Relaxed structures: Ti4TaNb2Al9

One point defect at a time was put into Ti4TaNb2Al9: Al-on-Ti antisite (site 2 of 4); Ta-on-Nb antisite (site 1 of 2). The perfect cell has 32 atoms. Its lattice was held, and the atoms relaxed.

A neutral Al-on-Ti antisite (site 2 of 4) in Ti4TaNb2Al9 (Pmmm), 32-atom cell, relaxed in LDA (GPAW):
{"group": "Fmmm", "cell": {"a": 11.098, "b": 11.104, "c": 16.135}, "sites": [["Al", "4a", 0, 0, 0], ["Al", "8f", 0.25, 0.25, 0.25], ["Al", "32p", 0.125, 0.1251, 0.1271], ["Al", "32p", 0.1253, 0.1256, 0.3768], ["Nb", "8g", 0.2423, 0, 0], ["Nb", "8i", 0, 0, 0.2557], ["Ta", "8h", 0, 0.2429, 0], ["Ti", "4b", 0, 0, 0.5], ["Ti", "8c", 0, 0.25, 0.25], ["Ti", "8d", 0.25, 0, 0.25], ["Ti", "8e", 0.25, 0.25, 0]]}

A neutral Ta-on-Nb antisite (site 1 of 2) in Ti4TaNb2Al9 (Pmmm), 32-atom cell, relaxed in LDA (GPAW):
{"group": "Fmmm", "cell": {"a": 11.098, "b": 11.104, "c": 16.135}, "sites": [["Al", "8e", 0.25, 0.25, 0], ["Al", "32p", 0.1246, 0.1248, 0.3748], ["Al", "32p", 0.1249, 0.1252, 0.125], ["Nb", "4a", 0, 0, 0], ["Nb", "8d", 0.25, 0, 0.25], ["Ta", "4b", 0, 0, 0.5], ["Ta", "8c", 0, 0.25, 0.25], ["Ti", "8f", 0.25, 0.25, 0.25], ["Ti", "8g", 0.2492, 0, 0.5], ["Ti", "8h", 0, 0.2491, 0.5], ["Ti", "8i", 0, 0, 0.2493]]}
